Relaxed structures: Ti3Al3Si2C4

One point defect at a time was put into Ti3Al3Si2C4: Al vacancy (site 2 of 3); Si vacancy (site 2 of 2). The perfect cell has 48 atoms. Its lattice was held, and the atoms relaxed.

Ti3Al3Si2C4 (P3m1), relaxed in PBEsol (VASP):
{"group": "P3m1", "cell": {"a": 3.042, "c": 17.63}, "sites": [["Al", "1a", 0, 0, 0.0033], ["Al", "1b", "1/3", "2/3", 0.63], ["Al", "1c", "2/3", "1/3", 0.1266], ["C", "1b", "1/3", "2/3", 0.0712], ["C", "1b", "1/3", "2/3", 0.4289], ["C", "1c", "2/3", "1/3", 0.5735], ["C", "1c", "2/3", "1/3", 0.9281], ["Si", "1a", 0, 0, 0.2496], ["Si", "1a", 0, 0, 0.7516], ["Ti", "1a", 0, 0, 0.502], ["Ti", "1b", "1/3", "2/3", 0.8698], ["Ti", "1c", "2/3", "1/3", 0.3654]]}

A neutral Al vacancy (site 2 of 3) in Ti3Al3Si2C4 (P3m1), 48-atom cell, relaxed in PBEsol (VASP):
{"group": "P3m1", "cell": {"a": 6.083, "c": 17.63}, "sites": [["Al", "1b", "1/3", "2/3", 0.6287], ["Al", "1c", "2/3", "1/3", 0.9956], ["Al", "3d", 0.0004, 0.5002, 0.1295], ["Al", "3d", 0.1631, 0.3261, 0.0071], ["Al", "3d", 0.335, 0.1675, 0.6301], ["C", "1a", 0, 0, 0.5743], ["C", "1a", 0, 0, 0.9286], ["C", "1b", "1/3", "2/3", 0.0732], ["C", "1b", "1/3", "2/3", 0.4283], ["C", "3d", 0.3344, 0.1672, 0.4284], ["C", "3d", 0.3436, 0.1718, 0.0708], ["C", "3d", 0.5002, 0.0005, 0.5728], ["C", "3d", 0.5012, 0.0023, 0.9282], ["Si", "1c", "2/3", "1/3", 0.2492], ["Si", "1c", "2/3", "1/3", 0.7506], ["Si", "3d", 0.1526, 0.3053, 0.2475], ["Si", "3d", 0.177, 0.3539, 0.7521], ["Ti", "1a", 0, 0, 0.3658], ["Ti", "1b", "1/3", "2/3", 0.8739], ["Ti", "1c", "2/3", "1/3", 0.501], ["Ti", "3d", 0.0013, 0.5006, 0.3644], ["Ti", "3d", 0.1668, 0.3336, 0.5017], ["Ti", "3d", 0.3312, 0.1656, 0.869]]}

A neutral Si vacancy (site 2 of 2) in Ti3Al3Si2C4 (P3m1), 48-atom cell, relaxed in PBEsol (VASP):
{"group": "P3m1", "cell": {"a": 6.083, "c": 17.63}, "sites": [["Al", "1a", 0, 0, 0.0059], ["Al", "1b", "1/3", "2/3", 0.1309], ["Al", "1c", "2/3", "1/3", 0.6299], ["Al", "3d", 0.001, 0.5005, 0.0037], ["Al", "3d", 0.167, 0.334, 0.6287], ["Al", "3d", 0.345, 0.1725, 0.1263], ["C", "1b", "1/3", "2/3", 0.5713], ["C", "1b", "1/3", "2/3", 0.9322], ["C", "1c", "2/3", "1/3", 0.0676], ["C", "1c", "2/3", "1/3", 0.4275], ["C", "3d", 0.1657, 0.3313, 0.0758], ["C", "3d", 0.1671, 0.3342, 0.4267], ["C", "3d", 0.3341, 0.167, 0.5729], ["C", "3d", 0.3346, 0.1673, 0.929], ["Si", "1a", 0, 0, 0.7534], ["Si", "3d", 0.0215, 0.5108, 0.7517], ["Si", "3d", 0.5196, 0.0393, 0.2489], ["Ti", "1a", 0, 0, 0.5011], ["Ti", "1b", "1/3", "2/3", 0.3588], ["Ti", "1c", "2/3", "1/3", 0.8671], ["Ti", "3d", 0.0029, 0.5015, 0.5005], ["Ti", "3d", 0.1663, 0.3326, 0.8718], ["Ti", "3d", 0.3342, 0.1671, 0.3658]]}
